Relaxed structures: ScIn4GaN6

One point defect at a time was put into ScIn4GaN6: N vacancy (next to 1 Ga, 3 In and 2 Sc); N interstitial. The perfect cell has 24 atoms. Its lattice was held, and the atoms relaxed.

A neutral N vacancy (next to 1 Ga, 3 In and 2 Sc) in ScIn4GaN6 (C2/m), 24-atom cell, relaxed in PBEsol (VASP):
23
Lattice="0 6.4419 0 1.881 3.221 -5.2738 -6.5024 -1.6105 -5.2451" pbc="T T T"
Ga -4.625 3.217 -10.504
N -3.825 1.626 -9.286
N -3.808 4.816 -9.275
In -2.76 3.232 -7.917
In -2.799 6.431 -7.92
Sc -5.542 1.668 -7.831
Sc -5.553 4.774 -7.827
N -4.756 -0.001 -6.625
N -1.871 1.608 -6.586
N -4.759 3.222 -6.58
N -1.802 4.827 -6.595
In -3.757 1.602 -5.262
Ga -6.47 3.228 -5.291
In -3.751 4.843 -5.277
In -0.852 6.446 -5.253
In -0.855 3.209 -5.245
N -2.821 3.248 -3.959
N -2.79 6.424 -3.97
N 0.097 4.831 -3.908
In -1.725 1.616 -2.675
In -1.845 4.828 -2.61
N -0.833 3.242 -1.196
N -0.838 6.42 -1.21

A neutral N interstitial in ScIn4GaN6 (C2/m), 24-atom cell, spin-polarized, relaxed in PBEsol (VASP):
25
Lattice="0 6.4419 0 1.881 3.221 -5.2738 -6.5024 -1.6105 -5.2451" pbc="T T T"
N -3.539 7.512 -9.499
N -3.72 4.864 -9.329
N -4.025 2.275 -9.241
Sc -5.455 4.804 -7.974
In -2.678 3.286 -7.906
In -2.654 6.372 -7.908
N -1.759 8.042 -6.653
N -4.625 3.207 -6.645
N -1.712 4.832 -6.616
N -4.639 6.433 -6.615
Ga -6.377 0.083 -5.517
Ga -6.383 3.097 -5.41
In -3.577 4.785 -5.364
In -3.684 1.603 -5.313
In -0.718 3.228 -5.241
In -0.782 6.448 -5.242
N -2.644 3.154 -3.989
N -2.76 6.416 -4.018
N 0.158 8.062 -3.945
N -0.006 4.867 -3.844
In -1.734 1.573 -2.684
Sc 0.947 3.235 -2.663
In -1.81 4.845 -2.649
N -0.776 6.49 -1.263
N -0.766 3.221 -1.223
